Relaxed structures from a DFT study of N on O's site in GeO2 (P42/mnm)

They can include metastable forms, forms that only their symmetry keeps from distorting, and reference structures, such as a clean host or a free molecule. Many lattices were held, and may come from another functional.

A supercell with the defect (24 Ge, 1 N and 47 O atoms, charge -1), relaxed in r2SCAN:
72
Lattice="-8.8416 0 0 0 -8.8416 0 -4.4208 -4.4208 8.6625" pbc="T T T"
Ge -8.787 -8.787 0
Ge -4.425 -8.835 0
N -7.491 -7.491 0
O -3.066 -7.486 0
O -1.346 -5.777 0
O -5.742 -5.742 0
Ge -8.835 -4.425 0
Ge -4.423 -4.423 0
O -7.487 -3.066 0
O -3.069 -3.069 0
O -5.778 -1.345 0
O -1.34 -1.339 0
Ge -6.665 -6.663 1.408
Ge -2.204 -6.638 1.447
O -3.547 -5.274 1.447
O -0.866 -3.554 1.442
O -5.275 -3.547 1.447
Ge -6.638 -2.204 1.447
Ge -2.202 -2.202 1.44
O -3.555 -0.866 1.441
O -5.241 -7.982 1.461
O -0.896 -8.007 1.471
O -7.982 -5.239 1.461
O -8.007 -0.895 1.47
O -10.2 -10.199 2.903
O -5.77 -10.189 2.891
Ge -8.848 -8.848 2.893
Ge -4.41 -8.843 2.887
O -7.501 -7.501 2.906
O -3.067 -7.486 2.897
O -10.189 -5.77 2.891
O -5.785 -5.785 2.87
Ge -8.843 -4.409 2.888
Ge -4.43 -4.429 2.88
O -7.487 -3.066 2.897
O -3.072 -3.071 2.886
Ge -6.628 -11.048 4.331
O -7.989 -9.707 4.341
O -3.563 -9.699 4.332
O -9.707 -7.989 4.341
O -5.279 -7.983 4.331
Ge -11.048 -6.627 4.331
Ge -6.638 -6.638 4.322
O -7.984 -5.278 4.33
O -3.569 -5.286 4.322
O -9.7 -3.563 4.332
O -5.287 -3.568 4.322
Ge -2.217 -2.217 4.34
O -10.206 -10.205 5.793
O -5.769 -10.191 5.772
Ge -8.85 -8.85 5.783
Ge -4.422 -8.83 5.775
O -7.492 -7.492 5.776
O -3.065 -7.487 5.766
O -10.191 -5.768 5.772
O -5.779 -5.778 5.759
Ge -8.83 -4.422 5.775
Ge -4.427 -4.427 5.769
O -7.487 -3.065 5.766
O -3.08 -3.08 5.756
O -9.66 -12.402 7.202
O -5.317 -12.427 7.192
Ge -6.625 -11.059 7.216
O -12.403 -9.661 7.202
O -7.968 -9.695 7.216
O -9.695 -7.967 7.215
O -5.287 -7.975 7.221
Ge -11.059 -6.625 7.216
Ge -6.623 -6.623 7.223
O -12.428 -5.317 7.192
O -7.975 -5.286 7.221
Ge -11.084 -11.085 7.254

A supercell with the defect (64 Ge, 1 N and 127 O atoms, charge -1), relaxed in r2SCAN:
192
Lattice="-8.8416 -8.8416 0 8.8416 -8.8416 0 0 -8.8416 11.55" pbc="T T T"
O -1.353 -14.618 0
Ge -4.419 -13.261 0
Ge 0.004 -13.269 0
O -3.071 -11.913 0
O 1.349 -11.899 0
O -5.777 -10.194 0
O -1.348 -10.189 0
O 3.07 -10.186 0
Ge -8.786 -8.786 0
Ge -4.428 -8.837 0
Ge 0 -8.841 0
Ge 4.423 -8.839 0
N -7.492 -7.492 0
O -3.057 -7.493 0
O 1.352 -7.489 0
O 5.762 -7.484 0
O -1.345 -5.771 0
O 3.07 -5.772 0
O -5.742 -5.742 0
Ge -4.425 -4.425 0
Ge 0.002 -4.418 0
O -3.068 -3.068 0
O 1.358 -3.079 0
O -1.343 -1.342 0
Ge -2.205 -15.482 1.447
Ge 2.177 -15.506 1.406
O -3.562 -14.122 1.445
O -5.281 -12.403 1.445
O -0.87 -12.395 1.441
O 3.569 -12.389 1.448
Ge -2.211 -11.052 1.442
Ge 2.213 -11.052 1.444
Ge -6.64 -11.047 1.446
Ge 6.64 -11.043 1.439
O -3.554 -9.711 1.441
O 0.862 -9.696 1.445
O 5.278 -9.697 1.446
O -0.855 -7.98 1.445
O 3.559 -7.981 1.445
Ge -2.21 -6.629 1.444
Ge 2.211 -6.63 1.445
O -3.547 -5.273 1.448
O 0.86 -5.282 1.445
O -0.855 -3.563 1.446
O -0.9 -16.851 1.47
O 0.859 -14.079 1.461
O -8.009 -9.742 1.47
O -5.238 -7.983 1.46
Ge -0.004 -17.687 2.889
O -3.084 -16.323 2.895
O 1.342 -16.341 2.906
O -1.357 -14.61 2.892
O 3.059 -14.624 2.871
Ge -4.42 -13.262 2.888
Ge -0.003 -13.253 2.885
Ge 4.411 -13.272 2.881
O -7.482 -11.926 2.895
O -3.07 -11.911 2.892
O 1.347 -11.895 2.892
O 5.77 -11.913 2.885
O -5.769 -10.198 2.892
O -1.35 -10.191 2.891
O 3.069 -10.186 2.89
O 7.483 -10.2 2.899
Ge -4.412 -8.845 2.885
Ge 0 -8.841 2.888
Ge 4.42 -8.84 2.889
O -3.054 -7.494 2.892
O 1.352 -7.49 2.89
O -1.345 -5.773 2.89
O 3.069 -5.772 2.891
Ge 0.002 -4.421 2.889
O 0.853 -18.551 4.338
O -0.868 -16.83 4.338
O 3.567 -16.826 4.331
Ge -2.211 -15.473 4.332
Ge 2.208 -15.474 4.317
O -3.564 -14.121 4.335
O 0.857 -14.116 4.331
O 5.277 -14.124 4.329
O -5.28 -12.405 4.335
O -0.861 -12.401 4.333
O 3.559 -12.406 4.329
O 7.983 -12.407 4.335
Ge -6.632 -11.053 4.332
Ge -2.211 -11.052 4.333
Ge 6.625 -11.058 4.328
Ge 2.212 -11.05 4.331
O -3.56 -9.702 4.333
O 0.86 -9.698 4.333
O 5.276 -9.7 4.335
O -0.856 -7.982 4.333
O 3.558 -7.982 4.335
Ge -2.208 -6.63 4.331
Ge 2.209 -6.632 4.337
O 0.859 -5.283 4.335
O -1.355 -19.038 5.775
Ge -4.422 -17.681 5.777
Ge -0.001 -17.684 5.774
Ge 4.42 -17.681 5.773
O -3.07 -16.33 5.777
O 1.351 -16.332 5.772
O -5.774 -14.615 5.781
O -1.353 -14.613 5.775
O 3.067 -14.615 5.769
O 7.489 -14.613 5.775
Ge -8.839 -13.263 5.777
Ge -4.424 -13.265 5.778
Ge 0.002 -13.263 5.773
Ge 4.418 -13.265 5.772
O -7.489 -11.912 5.777
O -3.072 -11.914 5.776
O 1.353 -11.912 5.773
O 5.769 -11.914 5.774
O -5.771 -10.194 5.775
O -1.355 -10.196 5.775
O 3.07 -10.194 5.775
Ge -0.001 -8.842 5.776
O -3.07 -7.489 5.773
O 1.352 -7.49 5.778
O -0.861 -21.243 7.217
Ge -2.211 -19.894 7.217
Ge 2.212 -19.891 7.219
O -3.56 -18.544 7.217
O 0.86 -18.54 7.217
O -5.274 -16.826 7.219
O -0.856 -16.823 7.217
O 3.559 -16.824 7.215
Ge -6.633 -15.474 7.233
Ge -2.208 -15.472 7.219
Ge 2.209 -15.474 7.213
Ge 6.63 -15.473 7.218
O -7.984 -14.116 7.219
O -3.564 -14.124 7.221
O 0.859 -14.125 7.215
O 5.277 -14.121 7.215
O -5.282 -12.406 7.221
O -0.858 -12.407 7.215
O 3.562 -12.405 7.215
Ge -2.216 -11.058 7.221
Ge 2.21 -11.053 7.218
O -3.566 -9.7 7.215
O 0.853 -9.709 7.212
O -0.867 -7.988 7.212
O -7.499 -16.341 8.643
Ge -0.003 -22.095 8.665
O -3.07 -20.753 8.658
O 1.347 -20.737 8.658
O -1.35 -19.033 8.66
O 3.069 -19.028 8.66
Ge -4.412 -17.686 8.665
Ge 0 -17.683 8.662
Ge 4.42 -17.681 8.661
O -3.054 -16.336 8.658
O 1.352 -16.331 8.66
O 5.757 -16.324 8.655
O -5.782 -14.624 8.679
O -1.345 -14.614 8.66
O 3.069 -14.614 8.659
O 7.484 -14.61 8.658
Ge -4.431 -13.272 8.669
Ge 0.002 -13.263 8.661
Ge 4.421 -13.262 8.662
O -3.071 -11.913 8.665
O 1.36 -11.926 8.655
O -1.359 -10.2 8.651
O 3.073 -10.198 8.658
Ge -0.004 -8.845 8.661
O 0.859 -22.921 10.089
O -0.87 -21.236 10.109
O 3.569 -21.23 10.102
Ge -2.21 -19.894 10.107
Ge 2.213 -19.893 10.106
O -3.553 -18.553 10.109
O 0.862 -18.538 10.105
O 5.278 -18.538 10.104
O 7.942 -16.85 10.08
O -5.237 -16.824 10.089
O -0.854 -16.821 10.105
O 3.559 -16.823 10.105
Ge -6.665 -15.506 10.144
Ge -2.21 -15.47 10.106
Ge 2.211 -15.472 10.105
Ge 6.637 -15.482 10.103
O -3.547 -14.114 10.102
O 0.86 -14.124 10.105
O 5.28 -14.122 10.105
O -0.855 -12.405 10.104
O 3.561 -12.403 10.105
Ge -2.202 -11.043 10.112
Ge 2.201 -11.046 10.103
O 0.832 -9.742 10.08

A supercell with the defect (24 Ge, 1 N and 47 O atoms, charge -1), relaxed in HSE06:
72
Lattice="-8.834 0 0 0 -8.834 0 -4.417 -4.417 8.6365" pbc="T T T"
Ge -8.775 -8.774 0
Ge -4.422 -8.828 0
N -7.483 -7.482 0
O -3.063 -7.48 0
O -1.347 -5.774 0
O -5.738 -5.738 0
Ge -8.829 -4.421 0
Ge -4.421 -4.421 0
O -7.48 -3.062 0
O -3.067 -3.066 0
O -5.774 -1.346 0
O -1.34 -1.34 0
Ge -6.66 -6.659 1.403
Ge -2.203 -6.633 1.442
O -3.546 -5.27 1.443
O -0.865 -3.553 1.437
O -5.27 -3.546 1.443
Ge -6.633 -2.202 1.442
Ge -2.201 -2.2 1.434
O -3.553 -0.865 1.437
O -5.235 -7.978 1.456
O -0.893 -8 1.466
O -7.978 -5.234 1.456
O -8 -0.892 1.466
O -10.192 -10.192 2.894
O -5.767 -10.183 2.882
Ge -8.841 -8.841 2.885
Ge -4.407 -8.836 2.878
O -7.494 -7.494 2.899
O -3.063 -7.48 2.888
O -10.183 -5.767 2.882
O -5.782 -5.782 2.861
Ge -8.836 -4.406 2.878
Ge -4.427 -4.426 2.87
O -7.48 -3.062 2.888
O -3.068 -3.067 2.877
Ge -6.623 -11.04 4.318
O -7.985 -9.698 4.328
O -3.562 -9.69 4.319
O -9.699 -7.984 4.328
O -5.273 -7.979 4.318
Ge -11.04 -6.623 4.318
Ge -6.633 -6.633 4.31
O -7.979 -5.273 4.317
O -3.568 -5.281 4.308
O -9.69 -3.562 4.319
O -5.282 -3.567 4.309
Ge -2.216 -2.216 4.327
O -3.063 -7.48 5.749
O -5.775 -5.775 5.742
O -7.48 -3.063 5.749
O -3.077 -3.077 5.738
O -10.2 -10.199 5.775
O -5.766 -10.184 5.754
Ge -8.844 -8.843 5.766
Ge -4.419 -8.824 5.758
O -7.484 -7.485 5.759
O -10.184 -5.766 5.754
Ge -8.824 -4.419 5.758
Ge -4.424 -4.424 5.752
O -9.651 -12.395 7.18
O -5.31 -12.417 7.17
Ge -11.076 -11.077 7.233
Ge -6.62 -11.05 7.194
O -12.396 -9.652 7.18
O -7.963 -9.687 7.194
O -9.687 -7.963 7.194
O -5.282 -7.97 7.2
Ge -11.051 -6.619 7.194
Ge -6.618 -6.617 7.202
O -12.417 -5.309 7.17
O -7.97 -5.281 7.199

A supercell with the defect (24 Ge, 1 N and 47 O atoms, charge -1), relaxed in PBEsol:
72
Lattice="-8.8986 0 0 0 -8.8986 0 -4.4493 -4.4493 8.7285" pbc="T T T"
Ge -4.454 -8.893 0
Ge -8.841 -8.841 0
N -7.537 -7.537 0
O -3.085 -7.534 0
O -5.781 -5.781 0
O -1.356 -5.818 0
Ge -8.893 -4.454 0
Ge -4.453 -4.453 0
O -7.534 -3.085 0
O -3.088 -3.088 0
O -5.818 -1.355 0
O -1.349 -1.349 0
Ge -6.709 -6.707 1.419
Ge -2.217 -2.216 1.45
O -0.901 -8.061 1.481
O -5.276 -8.036 1.471
Ge -2.219 -6.681 1.458
O -8.035 -5.273 1.472
O -3.57 -5.306 1.458
O -5.308 -3.571 1.458
O -0.871 -3.579 1.452
Ge -6.682 -2.219 1.458
O -8.061 -0.9 1.481
O -3.58 -0.871 1.452
O -10.267 -10.267 2.925
O -5.81 -10.257 2.913
Ge -8.906 -8.905 2.916
Ge -4.439 -8.901 2.909
O -7.549 -7.548 2.928
O -3.086 -7.533 2.918
O -10.257 -5.809 2.913
O -5.825 -5.825 2.891
Ge -4.459 -4.458 2.901
Ge -8.901 -4.438 2.909
O -7.534 -3.085 2.918
O -3.09 -3.089 2.908
Ge -6.671 -11.12 4.364
O -8.043 -9.769 4.374
O -3.588 -9.761 4.365
O -9.77 -8.043 4.374
O -5.312 -8.037 4.363
Ge -11.12 -6.67 4.364
Ge -6.681 -6.681 4.355
O -8.037 -5.312 4.363
O -3.594 -5.32 4.355
O -9.761 -3.587 4.366
O -5.32 -3.593 4.355
Ge -2.233 -2.232 4.373
O -10.274 -10.274 5.837
O -5.808 -10.258 5.816
Ge -8.908 -8.908 5.827
Ge -4.452 -8.888 5.819
O -7.539 -7.539 5.82
O -3.084 -7.535 5.81
O -10.259 -5.807 5.816
O -5.818 -5.817 5.803
Ge -8.887 -4.452 5.819
Ge -4.456 -4.456 5.813
O -7.534 -3.084 5.81
O -3.099 -3.099 5.801
O -5.349 -12.51 7.248
O -12.511 -5.35 7.248
O -9.722 -12.484 7.257
Ge -11.156 -11.158 7.31
Ge -6.668 -11.131 7.271
O -8.02 -9.757 7.271
O -12.486 -9.725 7.258
O -9.756 -8.019 7.27
O -5.321 -8.029 7.276
Ge -11.131 -6.668 7.27
Ge -6.666 -6.666 7.279
O -8.029 -5.32 7.276
